Relaxed structures: NaMgF3

Biaxial strain was applied to NaMgF3 in the (001) plane. Positive strain is tensile. The atoms and the rest of the lattice relaxed, so that the only stress is the imposed one.

NaMgF3 (Pnma), +0.75% biaxial strain in the (001) plane, relaxed in r2SCAN:
{"group": "Pnma", "cell": {"a": 5.52, "b": 7.678, "c": 5.292}, "sites": [["F", "4c", 0.0308, 0.75, 0.5939], ["F", "8d", 0.2042, 0.5496, 0.2005], ["Mg", "4b", 0, 0, 0.5], ["Na", "4c", 0.0534, 0.25, 0.9846]]}

NaMgF3 (Pnma), +0.75% biaxial strain in the (001) plane, relaxed in PBEsol:
{"group": "Pnma", "cell": {"a": 5.547, "b": 7.727, "c": 5.328}, "sites": [["F", "4c", 0.0304, 0.75, 0.592], ["F", "8d", 0.2053, 0.5486, 0.2019], ["Mg", "4b", 0, 0, 0.5], ["Na", "4c", 0.0498, 0.25, 0.9859]]}

NaMgF3 (Pnma), +1.5% biaxial strain in the (001) plane, relaxed in r2SCAN:
{"group": "Pnma", "cell": {"a": 5.561, "b": 7.735, "c": 5.262}, "sites": [["F", "4c", 0.0307, 0.75, 0.5929], ["F", "8d", 0.2045, 0.5494, 0.2], ["Mg", "4b", 0, 0, 0.5], ["Na", "4c", 0.0547, 0.25, 0.983]]}

NaMgF3 (Pnma), +1.5% biaxial strain in the (001) plane, relaxed in PBEsol:
{"group": "Pnma", "cell": {"a": 5.588, "b": 7.784, "c": 5.299}, "sites": [["F", "4c", 0.0301, 0.75, 0.591], ["F", "8d", 0.2058, 0.5485, 0.2017], ["Mg", "4b", 0, 0, 0.5], ["Na", "4c", 0.0512, 0.25, 0.9844]]}

NaMgF3 (Pnma), +2.25% biaxial strain in the (001) plane, relaxed in r2SCAN:
{"group": "Pnma", "cell": {"a": 5.602, "b": 7.792, "c": 5.233}, "sites": [["F", "4c", 0.0304, 0.75, 0.5919], ["F", "8d", 0.2048, 0.5492, 0.1996], ["Mg", "4b", 0, 0, 0.5], ["Na", "4c", 0.056, 0.25, 0.9814]]}

NaMgF3 (Pnma), +2.25% biaxial strain in the (001) plane, relaxed in PBEsol:
{"group": "Pnma", "cell": {"a": 5.629, "b": 7.842, "c": 5.27}, "sites": [["F", "4c", 0.0298, 0.75, 0.5901], ["F", "8d", 0.2063, 0.5484, 0.2016], ["Mg", "4b", 0, 0, 0.5], ["Na", "4c", 0.0525, 0.25, 0.9828]]}

NaMgF3 (Pnma), +2.25% biaxial strain in the (001) plane, other dimensions held, relaxed in r2SCAN:
{"group": "Pnma", "cell": {"a": 5.602, "b": 7.792, "c": 5.322}, "sites": [["F", "4c", 0.0297, 0.75, 0.5908], ["F", "8d", 0.2067, 0.5483, 0.203], ["Mg", "4b", 0, 0, 0.5], ["Na", "4c", 0.0522, 0.25, 0.9839]]}

NaMgF3 (Pnma), +2.25% biaxial strain in the (001) plane, other dimensions held, relaxed in PBEsol:
{"group": "Pnma", "cell": {"a": 5.629, "b": 7.842, "c": 5.357}, "sites": [["F", "4c", 0.029, 0.75, 0.5889], ["F", "8d", 0.2081, 0.5474, 0.2047], ["Mg", "4b", 0, 0, 0.5], ["Na", "4c", 0.0486, 0.25, 0.9851]]}
